Computed properties of TiMo2NiSi4 (Pm)

The starting structure is that of TiSi (Pnma), with 1/2 of the Ti replaced by Mo and 1/4 of the Ti replaced by Ni in one ordered arrangement.

How was it computed?
GPAW relaxed the cell in PBE, with GPAW's PBE PAW data sets, plane waves to 600 eV, Gaussian smearing of 0.1 eV. A copy was also relaxed with the machine-learned potential SevenNet-0.

Computing times, on virtual CPUs of a shared server
Method | k-points | One run
PBE (GPAW) | 8×8×7 | 2.2 min on 8 CPUs
r2SCAN+rVV10 (VASP) | 8×8×7 | not given
SevenNet-0 | n/a | under 1 s on 1 CPU
One run is the wall time to compute the 8-atom cell from scratch, at fixed geometry with those k-points, plus any analysis of its bands, orbitals and charges, which differs between methods.

The density of states is a broadened average over interpolated bands, and can be 20% or more from the value at the Fermi level itself. The properties listed below are for a state with no moment on Ni. The k-mesh alone can make changes of about 3% in the density of states, so its trend here is hardly resolved.

Where are the atoms?
Monoclinic, Pm (No. 6), with a = 4.769 Å, b = 4.316 Å, c = 5.428 Å, β = 98.8°
Si 1b (0.754, 1/2, 0.488), 1a (0.063, 0, 0.507), 1a (0.449, 0, 0.130), 1b (0.734, 1/2, 0.015)
Ti 1b (0.205, 1/2, 0.813)
Ni 1a (0.956, 0, 0.067)
Mo 1b (0.249, 1/2, 0.309), 1a (0.590, 0, 0.672)

What does the calculation predict?
Formation energy (eV/atom): PBE gives −0.372, SevenNet-0 gives −0.561
Volume per atom (Å³): PBE gives 13.80, SevenNet-0 gives 13.75
Bulk modulus (GPa): SevenNet-0 gives 176
Density of states at E_F (states/eV per atom): PBE gives 0.50

It has no band gap in PBE, and the states at the Fermi level are mainly Mo d and Ti d.

What is known of its stability?
At 0 K, SevenNet-0 finds a vibration that is very soft or unstable.